Orthorhombic Au4In from first principles

Au4In was built from Pt4In (Imma) by replacing Pt by Au.

How was it computed?
r2SCAN: meta-GGA DFT (our DFT code), gave the structure
PBEsol: plane-wave DFT (our DFT code), relaxed for itself
PET-OMat-S: machine-learned potential, relaxed for itself

Computing times, on virtual CPUs of a shared AMD EPYC server
Method | k-points | One run
r2SCAN (our DFT code) | 7×7×7 | 2.2 min on 1 CPU
r2SCAN (VASP) | 7×7×7 | not given
PBEsol (our DFT code) | 7×7×7 | 56 s on 1 CPU
r2SCAN+rVV10 (our DFT code) | 7×7×7 | 59 s on 1 CPU
TASK (VASP) | 7×7×7 | not given
HSE06 (our DFT code) | 7×7×7 | 47 s on 16 CPUs
HSE03 (our DFT code) | 7×7×7 | 44 s on 16 CPUs
PET-OMat-S | n/a | under 1 s on 1 CPU
One run is the wall time to compute the 10-atom cell from scratch, at fixed geometry with those k-points, plus any analysis of its bands, orbitals and charges, which differs between methods.

The density of states is a broadened average over interpolated bands, and can be 20% or more from the value at the Fermi level itself.

Where are the atoms?
data_Au4In
_symmetry_space_group_name_H-M 'Imma'
_symmetry_Int_Tables_number 74
_cell_length_a 4.267
_cell_length_b 5.723
_cell_length_c 15.213
_cell_angle_alpha 90
_cell_angle_beta 90
_cell_angle_gamma 90
loop_
_atom_site_label
_atom_site_fract_x
_atom_site_fract_y
_atom_site_fract_z
In1 0 0.25 0.6113
Au1 0 0 0
Au2 0 0.25 0.4077
Au3 0 0.0067 0.1905

What does the calculation predict?
Property | Method and value
Formation energy (eV/atom) | r2SCAN gives −0.094, PBEsol gives −0.085, PET-OMat-S gives −0.098
Volume per atom (Å³) | r2SCAN gives 18.57, PBEsol gives 18.01, PET-OMat-S gives 19.07
Density of states at E_F (states/eV per atom) | r2SCAN gives 0.30, PBEsol gives 0.30
Highest phonon at Γ (cm⁻¹) | PBEsol gives 157, PET-OMat-S gives 142

It has no band gap in r2SCAN. It has none in HSE06 or HSE03 either.

What has been measured?
A sample of this composition has been made, with a cell that fits P63/mmc (Hume-Rothery et al., 1964).

What is known of its stability?
At 0 K, PBEsol finds no imaginary vibration at the zone centre, though PET-OMat-S finds almost no stiffness against one strain.